Relaxed structures: MoSn3S8

In MoSn3S8, one Sn atom in 6 was replaced by Al or Sb. All runs used one cell of 24 atoms, in which the atoms and the lattice relaxed.

MoSn3S8 (R-3m), relaxed in r2SCAN (VASP):
{"group": "R-3m", "cell": {"a": 7.396, "c": 17.672}, "sites": [["Mo", "3a", 0, 0, 0], ["S", "6c", 0, 0, 0.2504], ["S", "18h", 0.0219, 0.511, 0.7454], ["Sn", "9d", 0, 0.5, 0.5]]}

MoSn3S8 (R-3m), relaxed in LDA (CP2K):
{"group": "R-3m", "cell": {"a": 7.242, "c": 17.302}, "sites": [["Mo", "3a", 0, 0, 0], ["S", "6c", 0, 0, 0.2539], ["S", "18h", 0.0154, 0.5077, 0.7441], ["Sn", "9d", 0, 0.5, 0.5]]}

Al substituting for Sn in MoSn3S8 (R-3m), 1 in 6, relaxed in r2SCAN (VASP):
{"group": "C2/m", "cell": {"a": 12.542, "b": 7.422, "c": 12.49, "beta": 110.47}, "sites": [["Al", "2a", 0, 0, 0], ["Mo", "4i", 0.2276, 0, 0.2384], ["S", "4i", 0.1132, 0, 0.883], ["S", "4i", 0.1226, 0.5, 0.3738], ["S", "4i", 0.1269, 0, 0.3686], ["S", "4i", 0.1368, 0.5, 0.8634], ["S", "8j", 0.1237, 0.235, 0.1274], ["S", "8j", 0.1359, 0.269, 0.6321], ["Sn", "2d", 0, 0.5, 0.5], ["Sn", "4e", 0.25, 0.25, 0], ["Sn", "4f", 0.25, 0.25, 0.5]]}

Al substituting for Sn in MoSn3S8 (R-3m), 1 in 6, relaxed in PBE (VASP):
{"group": "C2/m", "cell": {"a": 12.675, "b": 7.543, "c": 12.567, "beta": 110.55}, "sites": [["Al", "2d", 0, 0.5, 0.5], ["Mo", "4i", 0.2268, 0.5, 0.7371], ["S", "4i", 0.1106, 0.5, 0.3832], ["S", "4i", 0.1226, 0, 0.8737], ["S", "4i", 0.1282, 0.5, 0.868], ["S", "4i", 0.138, 0, 0.3607], ["S", "8j", 0.124, 0.2671, 0.6291], ["S", "8j", 0.137, 0.2281, 0.1329], ["Sn", "2a", 0, 0, 0], ["Sn", "4e", 0.25, 0.25, 0], ["Sn", "4f", 0.25, 0.25, 0.5]]}

Al substituting for Sn in MoSn3S8 (R-3m), 1 in 6, relaxed in LDA (CP2K):
{"group": "C2/m", "cell": {"a": 12.292, "b": 7.248, "c": 12.25, "beta": 110.89}, "sites": [["Al", "2a", 0, 0, 0], ["Mo", "4i", 0.2244, 0, 0.2411], ["S", "4i", 0.1126, 0, 0.8784], ["S", "4i", 0.1195, 0, 0.3662], ["S", "4i", 0.1195, 0.5, 0.3683], ["S", "4i", 0.1346, 0.5, 0.8611], ["S", "8j", 0.1208, 0.2408, 0.1262], ["S", "8j", 0.1371, 0.266, 0.6356], ["Sn", "2d", 0, 0.5, 0.5], ["Sn", "4e", 0.25, 0.25, 0], ["Sn", "4f", 0.25, 0.25, 0.5]]}

Sb substituting for Sn in MoSn3S8 (R-3m), 1 in 6, relaxed in r2SCAN (VASP):
{"group": "C2/m", "cell": {"a": 12.842, "b": 7.394, "c": 12.569, "beta": 109.7}, "sites": [["Mo", "4i", 0.2472, 0.5, 0.7466], ["S", "4i", 0.1255, 0, 0.8754], ["S", "4i", 0.1279, 0.5, 0.3725], ["S", "4i", 0.1346, 0, 0.3671], ["S", "4i", 0.1347, 0.5, 0.87], ["S", "8j", 0.1322, 0.2321, 0.1299], ["S", "8j", 0.1328, 0.2681, 0.635], ["Sb", "2d", 0, 0.5, 0.5], ["Sn", "2a", 0, 0, 0], ["Sn", "4e", 0.25, 0.25, 0], ["Sn", "4f", 0.25, 0.25, 0.5]]}

Sb substituting for Sn in MoSn3S8 (R-3m), 1 in 6, relaxed in PBE (VASP):
{"group": "C2/m", "cell": {"a": 13.014, "b": 7.502, "c": 12.656, "beta": 109.97}, "sites": [["Mo", "4i", 0.2466, 0.5, 0.7448], ["S", "4i", 0.1249, 0, 0.8754], ["S", "4i", 0.1272, 0.5, 0.3722], ["S", "4i", 0.1353, 0, 0.3643], ["S", "4i", 0.1362, 0.5, 0.8693], ["S", "8j", 0.1337, 0.2294, 0.1306], ["S", "8j", 0.1337, 0.2699, 0.6367], ["Sb", "2d", 0, 0.5, 0.5], ["Sn", "2a", 0, 0, 0], ["Sn", "4e", 0.25, 0.25, 0], ["Sn", "4f", 0.25, 0.25, 0.5]]}

Sb substituting for Sn in MoSn3S8 (R-3m), 1 in 6, relaxed in LDA (CP2K):
{"group": "C2/m", "cell": {"a": 12.589, "b": 7.241, "c": 12.307, "beta": 109.61}, "sites": [["Mo", "4i", 0.2487, 0.5, 0.7456], ["S", "4i", 0.1238, 0, 0.8706], ["S", "4i", 0.1266, 0.5, 0.3668], ["S", "4i", 0.1297, 0, 0.3652], ["S", "4i", 0.1321, 0.5, 0.8685], ["S", "8j", 0.1313, 0.2361, 0.1318], ["S", "8j", 0.1327, 0.2622, 0.6377], ["Sb", "2d", 0, 0.5, 0.5], ["Sn", "2a", 0, 0, 0], ["Sn", "4e", 0.25, 0.25, 0], ["Sn", "4f", 0.25, 0.25, 0.5]]}
